Tetragonal Ti4FeNi from first principles

The starting structure is a calculated one from the Alexandria database (agm005932511).

Structure relaxed by r2SCAN in our DFT code. Also run on that structure: the hybrid HSE06 (our DFT code). Relaxed separately: PBEsol (our DFT code) and the machine-learned potential PET-OMat-S.

Computing times, on virtual CPUs of a shared AMD EPYC server
Method | k-points | One run
r2SCAN (our DFT code) | 14×14×4 | 42 s on 1 CPU
r2SCAN (VASP) | 14×14×4 | not given
PBEsol (our DFT code) | 14×14×4 | 27 s on 1 CPU
OFR2 (VASP) | 14×14×4 | not given
r2SCAN+rVV10 (our DFT code) | 14×14×4 | 27 s on 1 CPU
HSE06 (our DFT code) | 13×13×4 | 33 s on 8 CPUs
PET-OMat-S | n/a | under 1 s on 1 CPU
One run is the wall time to compute the 6-atom cell from scratch, at fixed geometry with those k-points, plus any analysis of its bands, orbitals and charges, which differs between methods.

The properties listed below are for a state with no moment on Fe or Ni. HSE06 tends to make a metal's bands too wide and its moments too large, so a GGA is often nearer to measurement. The density of states is a broadened average over interpolated bands, and can be 20% or more from the value at the Fermi level itself.

Property | r2SCAN | HSE06 | PBEsol | PET-OMat-S
Formation energy (eV/atom) | −0.191 | n/a | −0.292 | −0.278
Volume per atom (Å³) | 14.22 | n/a | 13.86 | 14.37
Bulk modulus (GPa) | n/a | n/a | 160 | 140
Density of states at E_F (states/eV per atom) | 0.82 | 0.58 | 0.88 | n/a
Shear modulus (GPa) | n/a | n/a | 71 | 60
Debye temperature from elasticity (K) | n/a | n/a | 473 | 438
Highest phonon at Γ (cm⁻¹) | n/a | n/a | 337 | 329

It has no band gap in r2SCAN. It has none in HSE06 either. The force field EAM disagrees on the shear modulus, giving 37 GPa.

At 0 K, PBEsol finds no imaginary vibration at the zone centre.

{"space_group": "P4/mmm (No. 123)", "abc_angstrom": [2.979, 2.979, 9.613], "angles": [90, 90, 90], "sites": [["Ti", "2g", 0, 0, 0.3414], ["Ti", "2h", 0.5, 0.5, 0.1515], ["Fe", "1a", 0, 0, 0], ["Ni", "1d", 0.5, 0.5, 0.5]]}